Relaxed structures: Li2AgIn

One point defect at a time was put into Li2AgIn: Li vacancy (next to 4 In and 4 Li); In-on-Ag antisite; Li-on-In antisite. The perfect cell has 32 atoms. Its lattice was held, and the atoms relaxed.

A neutral Li vacancy (next to 4 In and 4 Li) in Li2AgIn (F-43m), 32-atom cell, relaxed in r2SCAN (VASP):
{"group": "F-43m", "cell": {"a": 13.07}, "sites": [["Ag", "4a", 0, 0, 0], ["Ag", "4b", 0, 0, 0.5], ["Ag", "24g", 0.0043, 0.25, 0.25], ["In", "16e", 0.124, 0.124, 0.124], ["In", "16e", 0.1289, 0.1289, 0.6289], ["Li", "4c", 0.25, 0.25, 0.25], ["Li", "16e", 0.1248, 0.1248, 0.3752], ["Li", "16e", 0.1319, 0.1319, 0.8681], ["Li", "24f", 0, 0, 0.2497]]}

A neutral Li vacancy (next to 4 In and 4 Li) in Li2AgIn (F-43m), 32-atom cell, relaxed in PBEsol (VASP):
{"group": "F-43m", "cell": {"a": 12.965}, "sites": [["Ag", "4a", 0, 0, 0], ["Ag", "4b", 0, 0, 0.5], ["Ag", "24g", 0.0046, 0.25, 0.25], ["In", "16e", 0.1239, 0.1239, 0.1239], ["In", "16e", 0.1299, 0.1299, 0.6299], ["Li", "4c", 0.25, 0.25, 0.25], ["Li", "16e", 0.1247, 0.1247, 0.3753], ["Li", "16e", 0.1302, 0.1302, 0.8698], ["Li", "24f", 0, 0, 0.2502]]}

A neutral In-on-Ag antisite in Li2AgIn (F-43m), 32-atom cell, relaxed in r2SCAN (VASP):
{"group": "F-43m", "cell": {"a": 13.07}, "sites": [["Ag", "4b", 0, 0, 0.5], ["Ag", "24g", 0.0008, 0.25, 0.75], ["In", "4a", 0, 0, 0], ["In", "16e", 0.1248, 0.1248, 0.6248], ["In", "16e", 0.1282, 0.1282, 0.1282], ["Li", "4c", 0.25, 0.25, 0.25], ["Li", "4d", 0.25, 0.25, 0.75], ["Li", "16e", 0.1252, 0.1252, 0.3748], ["Li", "16e", 0.1281, 0.1281, 0.8719], ["Li", "24f", 0, 0, 0.2497]]}

A neutral In-on-Ag antisite in Li2AgIn (F-43m), 32-atom cell, relaxed in PBEsol (VASP):
{"group": "F-43m", "cell": {"a": 12.965}, "sites": [["Ag", "4b", 0, 0, 0.5], ["Ag", "24g", 0.0009, 0.25, 0.75], ["In", "4a", 0, 0, 0], ["In", "16e", 0.1248, 0.1248, 0.6248], ["In", "16e", 0.1285, 0.1285, 0.1285], ["Li", "4c", 0.25, 0.25, 0.25], ["Li", "4d", 0.25, 0.25, 0.75], ["Li", "16e", 0.1246, 0.1246, 0.3754], ["Li", "16e", 0.1282, 0.1282, 0.8718], ["Li", "24f", 0, 0, 0.249]]}

A neutral Li-on-In antisite in Li2AgIn (F-43m), 32-atom cell, relaxed in r2SCAN (VASP):
{"group": "F-43m", "cell": {"a": 13.07}, "sites": [["Ag", "16e", 0.1246, 0.1246, 0.3754], ["Ag", "16e", 0.1253, 0.1253, 0.8747], ["In", "4b", 0, 0, 0.5], ["In", "24g", 0.0022, 0.25, 0.25], ["Li", "4a", 0, 0, 0], ["Li", "4c", 0.25, 0.25, 0.25], ["Li", "4d", 0.25, 0.25, 0.75], ["Li", "16e", 0.1216, 0.1216, 0.1216], ["Li", "16e", 0.1248, 0.1248, 0.6248], ["Li", "24f", 0, 0, 0.2563]]}

A neutral Li-on-In antisite in Li2AgIn (F-43m), 32-atom cell, relaxed in PBEsol (VASP):
{"group": "F-43m", "cell": {"a": 12.965}, "sites": [["Ag", "16e", 0.1244, 0.1244, 0.3756], ["Ag", "16e", 0.1253, 0.1253, 0.8747], ["In", "4b", 0, 0, 0.5], ["In", "24g", 0.0019, 0.25, 0.25], ["Li", "4a", 0, 0, 0], ["Li", "4c", 0.25, 0.25, 0.25], ["Li", "4d", 0.25, 0.25, 0.75], ["Li", "16e", 0.1223, 0.1223, 0.1223], ["Li", "16e", 0.1244, 0.1244, 0.6244], ["Li", "24f", 0, 0, 0.2539]]}
